Crystal record: ScBi3As4O16 (P2)

ScBi3As4O16 was modelled from BiVO4 (Pbcn) by replacing V by As, then replacing 25% of the Bi by Sc in an ordered pattern.

Method
r2SCAN: meta-GGA DFT (our DFT code), gave the structure
G0W0@r2SCAN: many-body GW (VASP), at the r2SCAN geometry

Computing times, on virtual CPUs of a shared AMD EPYC server
Method | k-points | One run
r2SCAN (our DFT code) | 5×2×4 | 2.8 min on 1 CPU
HSE06 (our DFT code) | 4×2×3 | 2.5 min on 2 CPUs
HISS (our DFT code) | 4×2×3 | 3.1 min on 2 CPUs
G0W0@r2SCAN (VASP) | 3×1×3 | not given
evGW@r2SCAN (VASP) | 3×1×2 | not given
One run is the wall time to compute the 24-atom cell from scratch, at fixed geometry with those k-points, plus any analysis of its bands, orbitals and charges, which differs between methods. Semilocal runs correct the energies, forces and stresses of HSE06 (our DFT code) and HISS (our DFT code) for a coarse k-mesh, and a single run's time leaves them out.

The G0W0@r2SCAN k-mesh misses a band edge, which was reached by a step of 0.32 eV along the r2SCAN bands. Spin-orbit coupling is left out of the properties listed below, though the crystal holds Bi.

Structure
Monoclinic, P2 (No. 3), with a = 4.850 Å, b = 11.882 Å, c = 5.220 Å, β = 90.4°
O 2e (0.162, 0.2880, 0.303), 2e (0.149, 0.6956, 0.787), 2e (0.677, 0.1916, 0.210), 2e (0.355, 0.8128, 0.288), 2e (0.251, 0.0430, 0.175), 2e (0.242, 0.9744, 0.653), 2e (0.242, 0.4559, 0.659), 2e (0.251, 0.5352, 0.157)
As 1b (0, 0.3800, 1/2), 1a (0, 0.6073, 0), 1c (1/2, 0.1096, 0), 1d (1/2, 0.9038, 1/2)
Sc 1b (0, 0.1268, 1/2)
Bi 1a (0, 0.8803, 0), 1c (1/2, 0.3681, 0), 1d (1/2, 0.6310, 1/2)

Properties
Property | Method and value
Band gap (eV) | r2SCAN gives 3.55, G0W0@r2SCAN gives 4.67
Formation energy (eV/atom) | r2SCAN gives −1.647
Volume per atom (Å³) | r2SCAN gives 12.53

In r2SCAN the gap is indirect; the valence edge is mainly O p. evGW@r2SCAN tends to overestimate gaps. The self-consistent evGW@r2SCAN in the program VASP gives a band gap of 5.14 eV.

Stability
At 0 K, r2SCAN finds a vibration that is very soft or unstable, though PBEsol in our DFT code finds no imaginary vibration at the zone centre. Its r2SCAN energy of mixing from BiAsO4 and ScAsO4 in the Pbcn structure is +15 meV/atom.